Orthorhombic LaPdSi2 from first principles

This crystal was modelled from LaPdSn2 (Cmcm) by replacing Sn by Si.

The geometry is from r2SCAN (our DFT code, 500 eV cutoff) under symmetry constraints. Values from the hybrid HSE06 (our DFT code), PBEsol (our DFT code) and the machine-learned potential PET-OMAD-S follow a separate relaxation.

Computing times, on virtual CPUs of a shared AMD EPYC server
Method | k-points | One run
r2SCAN (our DFT code) | 8×8×8 | 87 s on 1 CPU
r2SCAN (GPAW) | 8×8×8 | not given
PBEsol (our DFT code) | 8×8×8 | 49 s on 1 CPU
r2SCAN+SOC (our DFT code) | 8×8×8 | 76 s on 2 CPUs
HSE06 (our DFT code) | 7×7×7 | 55 s on 6 CPUs
HSE12+SOC (our DFT code) | 7×7×7 | 2.8 min on 16 CPUs
PET-OMAD-S | n/a | under 1 s on 1 CPU
One run is the wall time to compute the 8-atom cell from scratch, at fixed geometry with those k-points, plus any analysis of its bands, orbitals and charges, which differs between methods.

HSE06 tends to make a metal's bands too wide and its moments too large, so a GGA is often nearer to measurement. The density of states is a broadened average over interpolated bands, and can be 20% or more from the value at the Fermi level itself. A review of the runs doubts the density of states from HSE06 (our DFT code) and HSE12+SOC (our DFT code), as the k-mesh, or the interpolation on it, may be too coarse.

The crystal is orthorhombic (Cmcm). Its primitive cell in extended XYZ format, in Å:
8
Lattice="4.3489 0 0 0 0 4.2417 2.1744 -8.5406 0" pbc="T T T"
Pd 2.174 -3.078 3.181
Pd 4.349 -5.463 1.06
Si 2.174 -0.615 3.181
Si 4.349 -7.926 1.06
Si 4.349 -4.255 3.181
Si 2.174 -4.285 1.06
La 2.174 -6.744 3.181
La 4.349 -1.797 1.06

Property | r2SCAN | HSE06 | PBEsol | PET-OMAD-S
Formation energy (eV/atom) | −0.903 | −0.973 | −0.931 | −0.912
Volume per atom (Å³) | 19.69 | 19.47 | 19.14 | 19.14
Bulk modulus (GPa) | n/a | 114 | 116 | 105
Density of states at E_F (states/eV per atom) | 0.37 | 0.34 | 0.41 | n/a
Shear modulus (GPa) | n/a | 58 | 56 | 46
Debye temperature from elasticity (K) | n/a | 372 | 365 | 329
Highest phonon at Γ (cm⁻¹) | n/a | 337 | 358 | 360

It has no band gap in r2SCAN. It has none in HSE06 or HSE12+SOC either.

At 0 K, PBEsol finds no imaginary vibration at the zone centre.